Relaxed structures: InOCl

Biaxial strain was applied to a sheet of InOCl in its plane. Positive strain is tensile. Only the atoms relaxed in the strained cells.

A sheet of InOCl, relaxed in PBE (Quantum ESPRESSO):
6
Lattice="3.5765 0 0 0 4.1498 0 0 0 18.6393" pbc="T T F"
Cl 0 2.075 6.481
In 1.788 2.075 8.307
O 1.788 0 8.954
O 0 2.075 9.685
In 0 0 10.332
Cl 1.788 0 12.158

A sheet of InOCl, -1.2% biaxial strain in its plane, relaxed in PBE (Quantum ESPRESSO):
6
Lattice="3.5336 0 0 0 4.1 0 0 0 18.6393" pbc="T T F"
Cl 0 2.05 6.451
In 1.767 2.05 8.286
O 1.767 0 8.95
O 0 2.05 9.689
In 0 0 10.353
Cl 1.767 0 12.188

A sheet of InOCl, +1.2% biaxial strain in its plane, relaxed in PBE (Quantum ESPRESSO):
6
Lattice="3.6194 0 0 0 4.1996 0 0 0 18.6393" pbc="T T F"
Cl 0 2.1 6.511
In 1.81 2.1 8.327
O 1.81 0 8.957
O 0 2.1 9.682
In 0 0 10.312
Cl 1.81 0 12.129

A sheet of InOCl, +2.4% biaxial strain in its plane, relaxed in PBE (Quantum ESPRESSO):
6
Lattice="3.6623 0 0 0 4.2494 0 0 0 18.6393" pbc="T T F"
Cl 0 2.125 6.538
In 1.831 2.125 8.346
O 1.831 0 8.959
O 0 2.125 9.68
In 0 0 10.293
Cl 1.831 0 12.101
